Relaxed structures: SrAg2GaGe

In SrAg2GaGe, every Sr atom was replaced by Ca, Ba or Eu. Each began in the structure of SrAg2GaGe, and the atoms and the lattice relaxed within its symmetry.

SrAg2GaGe (I4mm), relaxed in LDA+U (VASP):
{"group": "I4mm", "cell": {"a": 4.427, "c": 10.332}, "sites": [["Ag", "4b", 0, 0.5, 0.2525], ["Ga", "2a", 0, 0, 0.6217], ["Ge", "2a", 0, 0, 0.3841], ["Sr", "2a", 0, 0, 0.0003]]}

SrAg2GaGe (I4mm), relaxed in MS0 (VASP):
{"group": "I4mm", "cell": {"a": 4.53, "c": 10.418}, "sites": [["Ag", "4b", 0, 0.5, 0.2532], ["Ga", "2a", 0, 0, 0.6219], ["Ge", "2a", 0, 0, 0.3821], ["Sr", "2a", 0, 0, 0.0006]]}

SrAg2GaGe (I4mm), relaxed in LDA (SIESTA):
{"group": "I4mm", "cell": {"a": 4.431, "c": 10.377}, "sites": [["Ag", "4b", 0, 0.5, 0.2524], ["Ga", "2a", 0, 0, 0.621], ["Ge", "2a", 0, 0, 0.3848], ["Sr", "2a", 0, 0, 0.0004]]}

CaAg2GaGe (I4mm), relaxed in LDA+U (VASP):
{"group": "I4mm", "cell": {"a": 4.286, "c": 10.455}, "sites": [["Ag", "4b", 0, 0.5, 0.2522], ["Ca", "2a", 0, 0, 0.9998], ["Ga", "2a", 0, 0, 0.618], ["Ge", "2a", 0, 0, 0.3888]]}

CaAg2GaGe (I4mm), relaxed in r2SCAN (our DFT code):
{"group": "I4mm", "cell": {"a": 4.37, "c": 10.682}, "sites": [["Ag", "4b", 0, 0.5, 0.2525], ["Ca", "2a", 0, 0, 0.9989], ["Ga", "2a", 0, 0, 0.6168], ["Ge", "2a", 0, 0, 0.3903]]}

CaAg2GaGe (I4mm), relaxed in MS0 (VASP):
{"group": "I4mm", "cell": {"a": 4.406, "c": 10.409}, "sites": [["Ag", "4b", 0, 0.5, 0.253], ["Ca", "2a", 0, 0, 0.0023], ["Ga", "2a", 0, 0, 0.6189], ["Ge", "2a", 0, 0, 0.3836]]}

CaAg2GaGe (I4mm), relaxed in HSE06 (our DFT code):
{"group": "I4mm", "cell": {"a": 4.416, "c": 10.682}, "sites": [["Ag", "4b", 0, 0.5, 0.2535], ["Ca", "2a", 0, 0, 0.998], ["Ga", "2a", 0, 0, 0.6168], ["Ge", "2a", 0, 0, 0.3893]]}

BaAg2GaGe (I4mm), relaxed in LDA+U (VASP):
{"group": "I4mm", "cell": {"a": 4.589, "c": 10.242}, "sites": [["Ag", "4b", 0, 0.5, 0.2531], ["Ba", "2a", 0, 0, 0.9999], ["Ga", "2a", 0, 0, 0.6253], ["Ge", "2a", 0, 0, 0.3796]]}

BaAg2GaGe (I4mm), relaxed in r2SCAN (our DFT code):
{"group": "I4mm", "cell": {"a": 4.718, "c": 10.411}, "sites": [["Ag", "4b", 0, 0.5, 0.2535], ["Ba", "2a", 0, 0, 0.9999], ["Ga", "2a", 0, 0, 0.6232], ["Ge", "2a", 0, 0, 0.381]]}

BaAg2GaGe (I4mm), relaxed in MS0 (VASP):
{"group": "I4mm", "cell": {"a": 4.668, "c": 10.465}, "sites": [["Ag", "4b", 0, 0.5, 0.2539], ["Ba", "2a", 0, 0, 0.0004], ["Ga", "2a", 0, 0, 0.6259], ["Ge", "2a", 0, 0, 0.3769]]}

BaAg2GaGe (I4mm), relaxed in HSE06 (our DFT code):
{"group": "I4mm", "cell": {"a": 4.74, "c": 10.46}, "sites": [["Ag", "4b", 0, 0.5, 0.2547], ["Ba", "2a", 0, 0, 0.9996], ["Ga", "2a", 0, 0, 0.6218], ["Ge", "2a", 0, 0, 0.3801]]}

BaAg2GaGe (I4mm), relaxed in LDA (SIESTA):
{"group": "I4mm", "cell": {"a": 4.589, "c": 10.308}, "sites": [["Ag", "4b", 0, 0.5, 0.253], ["Ba", "2a", 0, 0, 0.0002], ["Ga", "2a", 0, 0, 0.6246], ["Ge", "2a", 0, 0, 0.3803]]}

EuAg2GaGe (I4mm), spin-polarized, relaxed in LDA+U (VASP):
{"group": "I4mm", "cell": {"a": 4.371, "c": 10.36}, "sites": [["Ag", "4b", 0, 0.5, 0.2524], ["Eu", "2a", 0, 0, 0.9998], ["Ga", "2a", 0, 0, 0.6202], ["Ge", "2a", 0, 0, 0.3862]]}

EuAg2GaGe (I4mm), spin-polarized, relaxed in r2SCAN (our DFT code):
{"group": "I4mm", "cell": {"a": 4.412, "c": 10.68}, "sites": [["Ag", "4b", 0, 0.5, 0.2522], ["Eu", "2a", 0, 0, 0.9991], ["Ga", "2a", 0, 0, 0.6178], ["Ge", "2a", 0, 0, 0.3897]]}

EuAg2GaGe (I4mm), spin-polarized, relaxed in HSE06 (our DFT code):
{"group": "I4mm", "cell": {"a": 4.52, "c": 10.555}, "sites": [["Ag", "4b", 0, 0.5, 0.2536], ["Eu", "2a", 0, 0, 0.9989], ["Ga", "2a", 0, 0, 0.6194], ["Ge", "2a", 0, 0, 0.3855]]}

CaAg2GaGe (I4mm), held on the lattice of SrAg2GaGe, relaxed in PBEsol (our DFT code):
{"group": "I4mm", "cell": {"a": 4.478, "c": 10.443}, "sites": [["Ag", "4b", 0, 0.5, 0.2528], ["Ca", "2a", 0, 0, 0.0001], ["Ga", "2a", 0, 0, 0.6204], ["Ge", "2a", 0, 0, 0.3848]]}

CaAg2GaGe (I4mm), held on the lattice of SrAg2GaGe, relaxed in LDA+U (VASP):
{"group": "I4mm", "cell": {"a": 4.427, "c": 10.333}, "sites": [["Ag", "4b", 0, 0.5, 0.2524], ["Ca", "2a", 0, 0, 0.0003], ["Ga", "2a", 0, 0, 0.621], ["Ge", "2a", 0, 0, 0.385]]}

CaAg2GaGe (I4mm), held on the lattice of SrAg2GaGe, relaxed in r2SCAN (our DFT code):
{"group": "I4mm", "cell": {"a": 4.523, "c": 10.547}, "sites": [["Ag", "4b", 0, 0.5, 0.2527], ["Ca", "2a", 0, 0, 0.9994], ["Ga", "2a", 0, 0, 0.6195], ["Ge", "2a", 0, 0, 0.3868]]}

CaAg2GaGe (I4mm), held on the lattice of SrAg2GaGe, relaxed in MS0 (VASP):
{"group": "I4mm", "cell": {"a": 4.53, "c": 10.421}, "sites": [["Ag", "4b", 0, 0.5, 0.2529], ["Ca", "2a", 0, 0, 0.0011], ["Ga", "2a", 0, 0, 0.6212], ["Ge", "2a", 0, 0, 0.3828]]}

CaAg2GaGe (I4mm), held on the lattice of SrAg2GaGe, relaxed in HSE06 (our DFT code):
{"group": "I4mm", "cell": {"a": 4.573, "c": 10.509}, "sites": [["Ag", "4b", 0, 0.5, 0.2539], ["Ca", "2a", 0, 0, 0.9986], ["Ga", "2a", 0, 0, 0.6198], ["Ge", "2a", 0, 0, 0.3849]]}
